Relaxed structures: HfMoTiN3

Biaxial strain was applied to HfMoTiN3 in the (001) plane. Positive strain is tensile. Indices refer to the conventional cell of the ordered crystal (Imm2). The atoms and the rest of the lattice relaxed, so that the only stress is the imposed one.

HfMoTiN3 (Imm2), +1% biaxial strain in the (001) plane, relaxed in PBE (VASP):
{"group": "Imm2", "cell": {"a": 3.112, "b": 4.414, "c": 9.321}, "sites": [["Hf", "2a", 0, 0, 0.3365], ["Mo", "2a", 0, 0, 0.0089], ["N", "2b", 0, 0.5, 0.0021], ["N", "2b", 0, 0.5, 0.3247], ["N", "2b", 0, 0.5, 0.6715], ["Ti", "2a", 0, 0, 0.6563]]}

HfMoTiN3 (Imm2), +2% biaxial strain in the (001) plane, relaxed in PBE (VASP):
{"group": "Imm2", "cell": {"a": 3.143, "b": 4.457, "c": 9.238}, "sites": [["Hf", "2a", 0, 0, 0.3359], ["Mo", "2a", 0, 0, 0.0077], ["N", "2b", 0, 0.5, 0.0027], ["N", "2b", 0, 0.5, 0.3249], ["N", "2b", 0, 0.5, 0.671], ["Ti", "2a", 0, 0, 0.6579]]}

HfMoTiN3 (Imm2), +3% biaxial strain in the (001) plane, relaxed in PBE (VASP):
{"group": "Imm2", "cell": {"a": 3.174, "b": 4.501, "c": 9.156}, "sites": [["Hf", "2a", 0, 0, 0.3354], ["Mo", "2a", 0, 0, 0.0062], ["N", "2b", 0, 0.5, 0.0032], ["N", "2b", 0, 0.5, 0.325], ["N", "2b", 0, 0.5, 0.6704], ["Ti", "2a", 0, 0, 0.6598]]}

HfMoTiN3 (Imm2), +3% biaxial strain in the (001) plane, other dimensions held, relaxed in PBE (VASP):
{"group": "Imm2", "cell": {"a": 3.174, "b": 4.501, "c": 9.406}, "sites": [["Hf", "2a", 0, 0, 0.335], ["Mo", "2a", 0, 0, 0.0118], ["N", "2b", 0, 0.5, 0], ["N", "2b", 0, 0.5, 0.3254], ["N", "2b", 0, 0.5, 0.6717], ["Ti", "2a", 0, 0, 0.6561]]}
